Relaxed structures: Sn2Si2CGe3

In Sn2Si2CGe3, every Sn atom was replaced by Hf or Pb. Each began in the structure of Sn2Si2CGe3, and the atoms and the lattice relaxed within its symmetry.

Sn2Si2CGe3 (Pm), relaxed in r2SCAN (VASP):
{"group": "Pm", "cell": {"a": 5.568, "b": 3.922, "c": 7.842, "beta": 90.28}, "sites": [["C", "1a", 0.2198, 0, 0.2287], ["Ge", "1a", 0.2739, 0, 0.7702], ["Ge", "1b", 0.7204, 0.5, 0.4974], ["Ge", "1b", 0.7796, 0.5, 0.0032], ["Si", "1a", 0.0267, 0, 0.0296], ["Si", "1b", 0.5238, 0.5, 0.7613], ["Sn", "1a", 0.0181, 0, 0.4759], ["Sn", "1b", 0.4377, 0.5, 0.2338]]}

Sn2Si2CGe3 (Pm), relaxed in PBEsol (GPAW):
{"group": "Pm", "cell": {"a": 5.564, "b": 3.914, "c": 7.829, "beta": 90.24}, "sites": [["C", "1a", 0.2215, 0, 0.23], ["Ge", "1a", 0.2724, 0, 0.7698], ["Ge", "1b", 0.7202, 0.5, 0.4952], ["Ge", "1b", 0.7794, 0.5, 0.0048], ["Si", "1a", 0.0273, 0, 0.0309], ["Si", "1b", 0.5246, 0.5, 0.7612], ["Sn", "1a", 0.0198, 0, 0.4751], ["Sn", "1b", 0.4348, 0.5, 0.233]]}

Sn2Si2CGe3 (Pm), relaxed in PBE+D3 (CP2K):
{"group": "Pm", "cell": {"a": 5.622, "b": 3.959, "c": 7.909, "beta": 90.26}, "sites": [["C", "1a", 0.2187, 0, 0.2276], ["Ge", "1a", 0.274, 0, 0.7705], ["Ge", "1b", 0.7197, 0.5, 0.4977], ["Ge", "1b", 0.7809, 0.5, 0.0029], ["Si", "1a", 0.0273, 0, 0.0301], ["Si", "1b", 0.5241, 0.5, 0.762], ["Sn", "1a", 0.0173, 0, 0.4761], ["Sn", "1b", 0.4381, 0.5, 0.2331]]}

Pb2Si2CGe3 (Pm), relaxed in PBEsol (GPAW):
{"group": "Pm", "cell": {"a": 5.711, "b": 3.966, "c": 7.982, "beta": 90.21}, "sites": [["C", "1a", 0.2124, 0, 0.2236], ["Ge", "1a", 0.279, 0, 0.7773], ["Ge", "1b", 0.7079, 0.5, 0.5011], ["Ge", "1b", 0.7897, 0.5, 0.9969], ["Pb", "1a", 0.0202, 0, 0.4803], ["Pb", "1b", 0.4392, 0.5, 0.2263], ["Si", "1a", 0.0275, 0, 0.0289], ["Si", "1b", 0.5242, 0.5, 0.7655]]}

Pb2Si2CGe3 (Pm), relaxed in PBE+D3 (CP2K):
{"group": "Pm", "cell": {"a": 5.786, "b": 4.017, "c": 8.09, "beta": 90.21}, "sites": [["C", "1a", 0.2092, 0, 0.2195], ["Ge", "1a", 0.281, 0, 0.7781], ["Ge", "1b", 0.7056, 0.5, 0.5045], ["Ge", "1b", 0.7918, 0.5, 0.9953], ["Pb", "1a", 0.0187, 0, 0.4813], ["Pb", "1b", 0.4416, 0.5, 0.2265], ["Si", "1a", 0.0277, 0, 0.0274], ["Si", "1b", 0.5244, 0.5, 0.7674]]}

Pb2Si2CGe3 (Pm), held on the lattice of Sn2Si2CGe3, relaxed in r2SCAN (VASP):
{"group": "Pm", "cell": {"a": 5.568, "b": 3.922, "c": 7.842, "beta": 90.28}, "sites": [["C", "1a", 0.212, 0, 0.2238], ["Ge", "1a", 0.2797, 0, 0.7783], ["Ge", "1b", 0.7095, 0.5, 0.502], ["Ge", "1b", 0.7904, 0.5, 0.9945], ["Pb", "1a", 0.0189, 0, 0.4831], ["Pb", "1b", 0.4419, 0.5, 0.2265], ["Si", "1a", 0.0255, 0, 0.0276], ["Si", "1b", 0.5221, 0.5, 0.7642]]}

Pb2Si2CGe3 (Pm), held on the lattice of Sn2Si2CGe3, relaxed in PBEsol (GPAW):
{"group": "Pm", "cell": {"a": 5.564, "b": 3.914, "c": 7.83, "beta": 90.25}, "sites": [["C", "1a", 0.2142, 0, 0.2262], ["Ge", "1a", 0.2778, 0, 0.7783], ["Ge", "1b", 0.7086, 0.5, 0.4991], ["Ge", "1b", 0.7905, 0.5, 0.9955], ["Pb", "1a", 0.0207, 0, 0.4829], ["Pb", "1b", 0.4392, 0.5, 0.2246], ["Si", "1a", 0.0263, 0, 0.0297], ["Si", "1b", 0.5226, 0.5, 0.7637]]}

Pb2Si2CGe3 (Pm), held on the lattice of Sn2Si2CGe3, relaxed in PBE+D3 (CP2K):
{"group": "Pm", "cell": {"a": 5.62, "b": 3.959, "c": 7.911, "beta": 90.27}, "sites": [["C", "1a", 0.2114, 0, 0.2221], ["Ge", "1a", 0.2796, 0, 0.7785], ["Ge", "1b", 0.7071, 0.5, 0.503], ["Ge", "1b", 0.7924, 0.5, 0.9941], ["Pb", "1a", 0.0186, 0, 0.4832], ["Pb", "1b", 0.4423, 0.5, 0.2255], ["Si", "1a", 0.0265, 0, 0.0276], ["Si", "1b", 0.5222, 0.5, 0.7659]]}
